Relaxed structures: SnSi7C8

Biaxial strain was applied to SnSi7C8 in the (001) plane. Positive strain is tensile. Indices refer to the conventional cell of the ordered crystal (Pm). The atoms and the rest of the lattice relaxed, so that the only stress is the imposed one.

SnSi7C8 (Pm), -1.5% biaxial strain in the (001) plane, relaxed in PBE (VASP):
{"group": "Pm", "cell": {"a": 5.389, "b": 3.105, "c": 10.392, "beta": 90.02}, "sites": [["C", "1a", 0.0001, 0, 0.5209], ["C", "1a", 0.001, 0, 0.9972], ["C", "1a", 0.3583, 0, 0.2413], ["C", "1a", 0.6642, 0, 0.7519], ["C", "1b", 0.1689, 0.5, 0.7542], ["C", "1b", 0.4994, 0.5, 0.9947], ["C", "1b", 0.4998, 0.5, 0.4984], ["C", "1b", 0.8064, 0.5, 0.234], ["Si", "1a", 0.0005, 0, 0.8133], ["Si", "1a", 0.3372, 0, 0.0577], ["Si", "1a", 0.6629, 0, 0.5673], ["Si", "1b", 0.1705, 0.5, 0.572], ["Si", "1b", 0.4993, 0.5, 0.8135], ["Si", "1b", 0.5013, 0.5, 0.3077], ["Si", "1b", 0.83, 0.5, 0.0559], ["Sn", "1a", 0.0002, 0, 0.3162]]}

SnSi7C8 (Pm), -0.75% biaxial strain in the (001) plane, relaxed in PBE (VASP):
{"group": "Pm", "cell": {"a": 5.43, "b": 3.128, "c": 10.373, "beta": 90.01}, "sites": [["C", "1a", 0.0001, 0, 0.5208], ["C", "1a", 0.0009, 0, 0.9976], ["C", "1a", 0.3587, 0, 0.2417], ["C", "1a", 0.6642, 0, 0.7521], ["C", "1b", 0.1689, 0.5, 0.7544], ["C", "1b", 0.4994, 0.5, 0.9949], ["C", "1b", 0.4999, 0.5, 0.4987], ["C", "1b", 0.8061, 0.5, 0.2345], ["Si", "1a", 0.0005, 0, 0.8131], ["Si", "1a", 0.3374, 0, 0.0576], ["Si", "1a", 0.6632, 0, 0.567], ["Si", "1b", 0.1702, 0.5, 0.5717], ["Si", "1b", 0.4993, 0.5, 0.8132], ["Si", "1b", 0.5014, 0.5, 0.3078], ["Si", "1b", 0.8296, 0.5, 0.0558], ["Sn", "1a", 0.0002, 0, 0.3152]]}

SnSi7C8 (Pm), +0.75% biaxial strain in the (001) plane, relaxed in PBE (VASP):
{"group": "Pm", "cell": {"a": 5.512, "b": 3.176, "c": 10.337, "beta": 90.01}, "sites": [["C", "1a", 0.0002, 0, 0.4794], ["C", "1a", 0.0007, 0, 0.0019], ["C", "1a", 0.3593, 0, 0.7575], ["C", "1a", 0.6642, 0, 0.2476], ["C", "1b", 0.1689, 0.5, 0.2452], ["C", "1b", 0.4992, 0.5, 0.0048], ["C", "1b", 0.5, 0.5, 0.5008], ["C", "1b", 0.8056, 0.5, 0.7645], ["Si", "1a", 0.0007, 0, 0.1872], ["Si", "1a", 0.3377, 0, 0.9426], ["Si", "1a", 0.6639, 0, 0.4334], ["Si", "1b", 0.1695, 0.5, 0.4289], ["Si", "1b", 0.4991, 0.5, 0.1874], ["Si", "1b", 0.5016, 0.5, 0.692], ["Si", "1b", 0.829, 0.5, 0.9444], ["Sn", "1a", 0.0003, 0, 0.6865]]}

SnSi7C8 (Pm), +1.5% biaxial strain in the (001) plane, relaxed in PBE (VASP):
{"group": "Pm", "cell": {"a": 5.553, "b": 3.199, "c": 10.321, "beta": 90.02}, "sites": [["C", "1a", 0.0002, 0, 0.4795], ["C", "1a", 0.0006, 0, 0.0016], ["C", "1a", 0.3596, 0, 0.7572], ["C", "1a", 0.6641, 0, 0.2474], ["C", "1b", 0.1689, 0.5, 0.2451], ["C", "1b", 0.4992, 0.5, 0.0046], ["C", "1b", 0.5001, 0.5, 0.5006], ["C", "1b", 0.8054, 0.5, 0.764], ["Si", "1a", 0.0007, 0, 0.1873], ["Si", "1a", 0.3379, 0, 0.9426], ["Si", "1a", 0.6642, 0, 0.4336], ["Si", "1b", 0.1692, 0.5, 0.4292], ["Si", "1b", 0.499, 0.5, 0.1876], ["Si", "1b", 0.5017, 0.5, 0.6919], ["Si", "1b", 0.8287, 0.5, 0.9445], ["Sn", "1a", 0.0004, 0, 0.6873]]}

SnSi7C8 (Pm), +1.5% biaxial strain in the (001) plane, other dimensions held, relaxed in PBE (VASP):
{"group": "Pm", "cell": {"a": 5.553, "b": 3.199, "c": 10.355, "beta": 90.0}, "sites": [["C", "1a", 0.0002, 0, 0.4796], ["C", "1a", 0.0006, 0, 0.0017], ["C", "1a", 0.3594, 0, 0.7573], ["C", "1a", 0.6641, 0, 0.2475], ["C", "1b", 0.1689, 0.5, 0.2451], ["C", "1b", 0.4992, 0.5, 0.0047], ["C", "1b", 0.5001, 0.5, 0.5007], ["C", "1b", 0.8055, 0.5, 0.7641], ["Si", "1a", 0.0007, 0, 0.1872], ["Si", "1a", 0.3379, 0, 0.9426], ["Si", "1a", 0.6642, 0, 0.4335], ["Si", "1b", 0.1692, 0.5, 0.4291], ["Si", "1b", 0.499, 0.5, 0.1875], ["Si", "1b", 0.5018, 0.5, 0.692], ["Si", "1b", 0.8288, 0.5, 0.9444], ["Sn", "1a", 0.0003, 0, 0.6871]]}
